Relaxed structures from a DFT study of interstitial Fe in AlAs (F-43m); neutral

They can include metastable forms, forms that only their symmetry keeps from distorting, and reference structures, such as a clean host or a free molecule. Many lattices were held, and may come from another functional.

A supercell with the defect (32 Al, 32 As and 1 Fe atoms, net moment 2 μB), relaxed in r2SCAN:
65
Lattice="0 11.3537 0 -11.3537 0 0 0 0 11.3537" pbc="T T T"
Al -2.833 2.842 0.003
Al -8.489 2.866 0.026
Al -0.003 5.672 0.003
Al -8.513 8.522 0.002
Al -0.026 11.329 0.026
Al -5.683 11.352 0.003
As -9.934 1.421 1.42
As -4.258 1.42 1.416
As -7.082 4.273 1.434
As -1.422 4.261 1.422
As -9.935 7.097 1.416
As -4.258 7.097 1.419
As -7.093 9.932 1.422
As -1.433 9.922 1.433
Al -2.842 0.006 2.842
Al -5.673 2.833 2.842
Al -0.003 2.842 2.833
Al -8.521 5.682 2.842
Al -2.84 5.679 2.84
Al -11.348 8.513 2.842
Al -5.676 8.515 2.84
Al -8.513 11.352 2.833
As -7.1 1.42 4.258
As -1.416 1.42 4.258
As -9.935 4.255 4.258
As -4.258 4.258 4.258
As -7.096 7.097 4.258
As -1.419 7.097 4.257
As -9.935 9.939 4.258
As -4.258 9.936 4.258
Al -5.673 0.006 5.673
Al -8.513 2.842 5.682
Al -2.842 2.834 5.673
Al -11.348 5.682 5.673
Al -5.676 5.679 5.675
Al -8.521 8.513 5.673
Al -2.84 8.515 5.675
Al -0.003 11.352 5.682
As -9.935 1.421 7.096
As -4.258 1.42 7.099
As -7.093 4.261 7.093
As -1.434 4.273 7.081
As -9.935 7.097 7.099
As -4.258 7.097 7.096
As -7.082 9.922 7.082
As -1.422 9.932 7.093
Al -5.682 2.842 8.513
Al -0.027 2.866 8.489
Al -8.513 5.672 8.513
Al -2.843 5.682 8.521
Al -5.673 8.513 8.521
Al -0.003 8.522 8.513
Al -8.49 11.33 8.49
Al -2.833 11.352 8.513
Fe -9.935 1.424 9.935
As -7.096 1.421 9.935
As -1.42 1.421 9.934
As -9.935 4.259 9.934
As -4.258 4.255 9.934
As -7.1 7.097 9.934
As -1.416 7.097 9.935
As -9.935 9.936 9.935
As -4.258 9.939 9.934
Al -5.673 5.682 11.348
Al -2.842 8.513 11.348

A supercell with the defect (108 Al, 108 As and 1 Fe atoms, net moment 2 μB), relaxed in r2SCAN:
217
Lattice="0 17.0306 0 -17.0306 0 0 0 0 17.0306" pbc="T T T"
Al -5.676 0.001 -0.001
Al -8.516 2.838 -0.001
Al -2.833 2.843 0.003
Al -14.166 2.865 0.027
Al -5.678 5.677 0
Al -0.004 5.671 0.004
Al -14.193 8.515 -0.001
Al -8.514 8.517 0
Al -2.838 8.517 0
Al -11.354 11.353 0
Al -5.678 11.353 0
Al 0.001 11.355 -0.001
Al -14.188 14.198 0.003
Al -8.514 14.192 0
Al -11.36 17.027 0.004
Al -0.026 17.005 0.026
As -15.612 1.419 1.421
As -9.934 1.416 1.418
As -4.258 1.422 1.418
As -12.757 4.273 1.435
As -7.098 4.257 1.419
As -1.424 4.262 1.424
As -15.614 7.096 1.418
As -9.932 7.098 1.42
As -4.259 7.097 1.419
As -12.773 9.933 1.419
As -7.096 9.935 1.42
As -1.419 9.936 1.419
As -15.609 12.773 1.418
As -9.933 12.772 1.419
As -4.26 12.771 1.419
As -12.769 15.606 1.424
As -7.095 15.611 1.419
As -1.434 15.596 1.434
Al -8.514 0 2.838
Al -2.844 0.006 2.844
Al -11.347 2.833 2.844
Al -5.678 2.839 2.838
Al -0.003 2.843 2.833
Al -14.198 5.683 2.844
Al -8.515 5.677 2.838
Al -2.842 5.681 2.842
Al -11.353 8.516 2.838
Al -5.677 8.516 2.839
Al 0 8.517 2.838
Al -14.191 11.353 2.838
Al -8.515 11.354 2.839
Al -2.838 11.354 2.838
Al -17.025 14.187 2.844
Al -11.35 14.188 2.842
Al -5.677 14.192 2.838
Al -14.188 17.028 2.832
As -12.774 1.417 4.258
As -7.096 1.419 4.258
As -1.418 1.422 4.258
As -15.614 4.257 4.258
As -9.932 4.258 4.26
As -4.259 4.257 4.259
As -12.772 7.098 4.26
As -7.096 7.096 4.258
As -1.419 7.097 4.259
As -15.611 9.935 4.258
As -9.934 9.935 4.258
As -4.258 9.935 4.258
As -12.773 12.772 4.259
As -7.096 12.773 4.258
As -1.419 12.771 4.26
As -15.608 15.613 4.258
As -9.933 15.611 4.259
As -4.26 15.611 4.26
Al -11.353 0 5.678
Al -5.678 0 5.678
Al 0.001 0.001 5.676
Al -14.193 2.838 5.676
Al -8.514 2.838 5.678
Al -2.838 2.839 5.678
Al -11.353 5.677 5.677
Al -5.677 5.677 5.677
Al 0 5.677 5.678
Al -14.192 8.517 5.678
Al -8.515 8.516 5.677
Al -2.839 8.516 5.677
Al -11.353 11.353 5.677
Al -5.677 11.354 5.677
Al 0.001 11.353 5.678
Al -14.191 14.193 5.678
Al -8.515 14.192 5.677
Al -2.838 14.192 5.677
As -15.611 1.419 7.096
As -9.934 1.419 7.096
As -4.258 1.419 7.096
As -12.773 4.257 7.095
As -7.096 4.258 7.096
As -1.419 4.257 7.098
As -15.611 7.096 7.096
As -9.934 7.096 7.096
As -4.258 7.096 7.096
As -12.773 9.934 7.096
As -7.096 9.934 7.096
As -1.42 9.935 7.096
As -15.611 12.773 7.096
As -9.934 12.773 7.096
As -4.258 12.773 7.096
As -12.773 15.612 7.098
As -7.096 15.611 7.096
As -1.419 15.612 7.095
Al -14.193 0.001 8.516
Al -8.514 0 8.514
Al -2.838 0 8.514
Al -11.354 2.839 8.514
Al -5.678 2.838 8.514
Al 0.001 2.838 8.516
Al -14.192 5.677 8.514
Al -8.515 5.677 8.515
Al -2.838 5.677 8.515
Al -11.353 8.516 8.515
Al -5.677 8.516 8.515
Al 0 8.517 8.514
Al -14.192 11.353 8.514
Al -8.515 11.354 8.515
Al -2.839 11.354 8.515
Al -11.353 14.192 8.515
Al -5.677 14.192 8.515
Al 0 14.192 8.514
As -12.775 1.422 9.935
As -7.096 1.419 9.934
As -1.418 1.416 9.935
As -15.609 4.256 9.935
As -9.934 4.257 9.934
As -4.26 4.258 9.932
As -12.773 7.097 9.934
As -7.096 7.096 9.934
As -1.42 7.098 9.932
As -15.611 9.934 9.934
As -9.934 9.934 9.934
As -4.258 9.935 9.934
As -12.773 12.771 9.933
As -7.096 12.773 9.934
As -1.419 12.772 9.933
As -15.614 15.613 9.935
As -9.932 15.611 9.932
As -4.259 15.611 9.933
Al -11.348 0.006 11.348
Al -2.844 2.833 11.347
Al -17.025 5.683 11.347
Al -14.197 14.187 11.348
Al -5.678 0 11.354
Al -14.189 2.841 11.36
Al -8.514 2.839 11.354
Al -11.35 5.68 11.35
Al -5.677 5.677 11.353
Al -14.192 8.516 11.354
Al -8.515 8.516 11.353
Al -2.838 8.516 11.353
Al -11.353 11.354 11.353
Al -5.677 11.353 11.353
Al 0 11.353 11.354
Al -8.515 14.192 11.353
Al -2.842 14.188 11.35
Al -0.004 17.027 11.36
As -15.613 1.418 12.773
As -9.935 1.422 12.775
As -4.258 1.417 12.774
As -12.769 4.262 12.769
As -7.095 4.257 12.773
As -1.435 4.273 12.757
As -15.609 7.096 12.775
As -9.934 7.097 12.773
As -4.26 7.098 12.772
As -12.773 9.936 12.773
As -7.096 9.934 12.773
As -1.419 9.933 12.773
As -15.614 12.773 12.774
As -9.933 12.771 12.773
As -4.259 12.772 12.773
As -12.758 15.597 12.758
As -7.098 15.612 12.773
As -1.424 15.606 12.769
Al -8.516 0.001 14.193
Al -11.36 2.841 14.189
Al -5.676 2.838 14.193
Al -0.027 2.865 14.166
Al -14.189 5.67 14.189
Al -8.514 5.677 14.192
Al -2.844 5.683 14.198
Al -11.354 8.516 14.192
Al -5.678 8.517 14.192
Al 0.001 8.514 14.193
Al -14.193 11.355 14.193
Al -8.514 11.353 14.192
Al -2.838 11.353 14.191
Al -11.348 14.187 14.197
Al -5.678 14.193 14.191
Al -0.003 14.198 14.188
Al -14.166 17.004 14.167
Al -2.832 17.028 14.188
Fe -15.615 1.418 15.615
As -12.773 1.418 15.613
As -7.096 1.419 15.611
As -1.421 1.419 15.612
As -15.613 4.258 15.613
As -9.935 4.256 15.609
As -4.258 4.257 15.614
As -12.775 7.096 15.609
As -7.096 7.096 15.611
As -1.418 7.096 15.614
As -15.611 9.935 15.611
As -9.934 9.934 15.611
As -4.258 9.935 15.611
As -12.774 12.773 15.614
As -7.096 12.773 15.611
As -1.418 12.773 15.609
As -15.612 15.61 15.612
As -9.935 15.613 15.614
As -4.258 15.613 15.609
Al -11.347 5.683 17.025
Al -2.844 14.187 17.025

A supercell with the defect (32 Al, 32 As and 1 Fe atoms, net moment 2 μB), relaxed in HSE06 with r2SCAN's correction to the forces for the k-mesh:
65
Lattice="0 11.3524 0 -11.3524 0 0 0 0 11.3524" pbc="T T T"
Al -5.681 -0.001 0.001
Al -2.831 2.841 0.002
Al -8.486 2.867 0.027
Al -0.001 5.672 0.001
Al -8.511 8.522 0.002
Al -0.03 11.324 0.03
As -9.934 1.419 1.42
As -4.257 1.419 1.416
As -7.081 4.272 1.436
As -1.422 4.261 1.422
As -9.933 7.096 1.416
As -4.258 7.095 1.419
As -7.092 9.931 1.422
As -1.437 9.916 1.437
Al -2.842 0.007 2.843
Al -5.672 2.832 2.842
Al -0.002 2.841 2.831
Al -8.52 5.681 2.842
Al -2.839 5.678 2.839
Al -11.346 8.51 2.842
Al -5.675 8.514 2.839
Al -8.511 11.351 2.831
As -7.1 1.419 4.258
As -1.416 1.419 4.257
As -9.934 4.253 4.258
As -4.257 4.257 4.258
As -7.096 7.095 4.258
As -1.419 7.095 4.258
As -9.933 9.937 4.257
As -4.258 9.933 4.258
Al -5.672 0.006 5.672
Al -0.001 -0.001 5.681
Al -8.511 2.841 5.682
Al -2.842 2.832 5.672
Al -11.346 5.681 5.672
Al -5.674 5.678 5.674
Al -8.52 8.511 5.672
Al -2.839 8.514 5.675
As -9.934 1.42 7.095
As -4.258 1.419 7.1
As -7.092 4.26 7.092
As -1.436 4.272 7.081
As -9.934 7.095 7.1
As -4.258 7.095 7.096
As -7.081 9.918 7.081
As -1.422 9.931 7.092
Al -5.682 2.841 8.511
Al -0.027 2.867 8.486
Al -8.511 5.671 8.511
Al -2.842 5.681 8.52
Al -5.672 8.511 8.52
Al -0.001 8.522 8.511
Al -8.487 11.327 8.487
Al -2.831 11.351 8.511
Fe -9.939 1.417 9.938
As -7.095 1.42 9.934
As -1.42 1.419 9.934
As -9.933 4.258 9.933
As -4.258 4.253 9.934
As -7.1 7.095 9.934
As -1.416 7.096 9.934
As -9.934 9.933 9.934
As -4.257 9.937 9.933
Al -5.672 5.68 11.346
Al -2.842 8.51 11.346

A supercell with the defect (32 Al, 32 As and 1 Fe atoms, net moment 2 μB), relaxed in PBEsol with r2SCAN's correction to the forces for the k-mesh:
65
Lattice="0 11.3638 0 -11.3638 0 0 0 0 11.3638" pbc="T T T"
Al -5.693 -0.001 0.001
Al -2.828 2.842 -0.001
Al -8.492 2.872 0.029
Al -0.001 5.671 0.001
Al -8.522 8.536 -0.001
Al -0.03 11.335 0.03
As -9.943 1.421 1.401
As -4.262 1.42 1.413
As -7.085 4.28 1.437
As -1.425 4.265 1.426
As -9.944 7.102 1.413
As -4.261 7.103 1.421
As -7.099 9.938 1.426
As -1.439 9.926 1.439
Al -8.522 0.001 2.828
Al -2.845 0.009 2.845
Al -5.677 2.834 2.844
Al 0.001 2.842 2.828
Al -8.53 5.687 2.844
Al -2.843 5.684 2.843
Al -11.355 8.519 2.845
Al -5.68 8.521 2.843
As -7.11 1.421 4.262
As -1.413 1.42 4.262
As -9.943 4.254 4.262
As -4.263 4.26 4.263
As -7.104 7.102 4.263
As -1.421 7.103 4.261
As -4.262 9.943 4.262
As -9.943 9.951 4.262
Al -5.676 0.009 5.676
Al -0.001 -0.001 5.693
Al -8.523 2.84 5.694
Al -2.844 2.834 5.677
Al -11.354 5.688 5.676
Al -5.681 5.683 5.681
Al -8.529 8.52 5.677
Al -2.843 8.521 5.68
As -9.946 1.419 7.123
As -4.261 1.421 7.11
As -7.1 4.263 7.101
As -1.437 4.28 7.085
As -9.943 7.102 7.11
As -4.263 7.102 7.104
As -7.086 9.929 7.086
As -1.425 9.938 7.099
Al -2.828 0.001 8.522
Al -5.693 2.84 8.523
Al -0.03 2.872 8.492
Al -8.523 5.67 8.523
Al -2.844 5.687 8.53
Al -5.677 8.52 8.53
Al 0.001 8.535 8.522
Al -8.494 11.336 8.494
Fe -9.948 1.421 9.947
As -7.122 1.419 9.946
As -1.401 1.421 9.943
As -9.946 4.241 9.946
As -4.262 4.254 9.943
As -7.11 7.102 9.943
As -1.413 7.102 9.944
As -9.944 9.963 9.944
As -4.262 9.951 9.944
Al -5.676 5.688 11.354
Al -2.845 8.519 11.355
